Relaxed structures: Ti4MoN5

Biaxial strain was applied to Ti4MoN5 in the (001) plane. Positive strain is tensile. Indices refer to the conventional cell of the ordered crystal (C2/m). On the cubic axes of the simpler crystal in which Ti and Mo aren't told apart, (001) is of the type {311}. The atoms and the rest of the lattice relaxed, so that the only stress is the imposed one.

Ti4MoN5 (C2/m), -1% biaxial strain in the (001) plane, relaxed in PBEsol:
{"group": "C2/m", "cell": {"a": 9.825, "b": 2.938, "c": 7.397, "beta": 119.72}, "sites": [["Mo", "2c", 0, 0, 0.5], ["N", "2a", 0, 0, 0], ["N", "4i", 0.1051, 0.5, 0.3925], ["N", "4i", 0.203, 0, 0.8083], ["Ti", "4i", 0.096, 0.5, 0.8931], ["Ti", "4i", 0.2114, 0, 0.3022]]}

Ti4MoN5 (C2/m), -2% biaxial strain in the (001) plane, relaxed in PBEsol:
{"group": "C2/m", "cell": {"a": 9.726, "b": 2.908, "c": 7.445, "beta": 119.64}, "sites": [["Mo", "2c", 0, 0, 0.5], ["N", "2a", 0, 0, 0], ["N", "4i", 0.1047, 0.5, 0.3912], ["N", "4i", 0.2023, 0, 0.8083], ["Ti", "4i", 0.0961, 0.5, 0.8945], ["Ti", "4i", 0.2126, 0, 0.3034]]}

Ti4MoN5 (C2/m), -3% biaxial strain in the (001) plane, relaxed in PBEsol:
{"group": "C2/m", "cell": {"a": 9.627, "b": 2.879, "c": 7.497, "beta": 119.56}, "sites": [["Mo", "2c", 0, 0, 0.5], ["N", "2a", 0, 0, 0], ["N", "4i", 0.1043, 0.5, 0.3901], ["N", "4i", 0.2016, 0, 0.8083], ["Ti", "4i", 0.0961, 0.5, 0.8959], ["Ti", "4i", 0.2137, 0, 0.3045]]}

Ti4MoN5 (C2/m), -3% biaxial strain in the (001) plane, other dimensions held, relaxed in PBEsol:
{"group": "C2/m", "cell": {"a": 9.627, "b": 2.879, "c": 7.297, "beta": 119.08}, "sites": [["Mo", "2c", 0, 0, 0.5], ["N", "2a", 0, 0, 0], ["N", "4i", 0.105, 0.5, 0.3919], ["N", "4i", 0.203, 0, 0.8086], ["Ti", "4i", 0.0961, 0.5, 0.8942], ["Ti", "4i", 0.2109, 0, 0.3026]]}
